Monoclinic BaCu2SnS2Se2 from first principles

This crystal was built from BaAg2SnS2Se2 (C2) by replacing Ag by Cu.

The geometry is from PBEsol (our DFT code, 420 eV cutoff) under symmetry constraints. Single-point runs followed with the hybrid HSE06 (VASP). Values from the machine-learned potential PET-OMAD-S follow a separate relaxation.

Computing times, on virtual CPUs of a shared AMD EPYC server
Method | k-points | One run
PBEsol (our DFT code) | 7×7×7 | 3.8 min on 1 CPU
HSE06 (VASP) | 4×4×4 | not given
PET-OMAD-S | n/a | under 1 s on 1 CPU
One run is the wall time to compute the 8-atom cell from scratch, at fixed geometry with those k-points, plus any analysis of its bands, orbitals and charges, which differs between methods.

The formation energy's elemental references include the S8 molecule.

{"space_group": "C2 (No. 5)", "abc_angstrom": [10.184, 7.388, 6.584], "angles": [90, 129.2, 90], "sites": [["S", "4c", 0.3094, 0.7013, 0.0762], ["Se", "4c", 0.3364, 0.3459, 0.5858], ["Cu", "4c", 0.1479, 0.935, 0.0558], ["Sn", "2b", 0, 0.0485, 0.5], ["Ba", "2a", 0, 0.4945, 0]]}

At 0 K, PBEsol finds a vibration that is very soft or unstable.

Property | Method and value
Band gap (eV) | PBEsol gives 0.66, HSE06 gives 1.80
Formation energy (eV/atom) | PBEsol gives −0.750, PET-OMAD-S gives −0.739
Volume per atom (Å³) | PBEsol gives 23.99, PET-OMAD-S gives 24.10
Highest TO phonon at Γ (cm⁻¹) | PBEsol gives 342, PET-OMAD-S gives 342

In PBEsol the gap is indirect. r2SCAN in our DFT code has no result, as its relaxation didn't settle in 14 steps.